Relaxed structures: GeS2

Sheets with different numbers of (001) layers were taken from layered GeS2, stacked as in the bulk. Each sheet stands free in vacuum, and its atoms and in-plane lattice relaxed.

A sheet of GeS2 (P42/nmc), 1 layer, relaxed in PBE+D3(BJ) (VASP):
3
Lattice="3.4717 0 0 0 3.4717 0 0 0 15.8547" pbc="T T F"
S 0 1.736 6.501
Ge 1.736 1.736 7.927
S 1.736 0 9.354
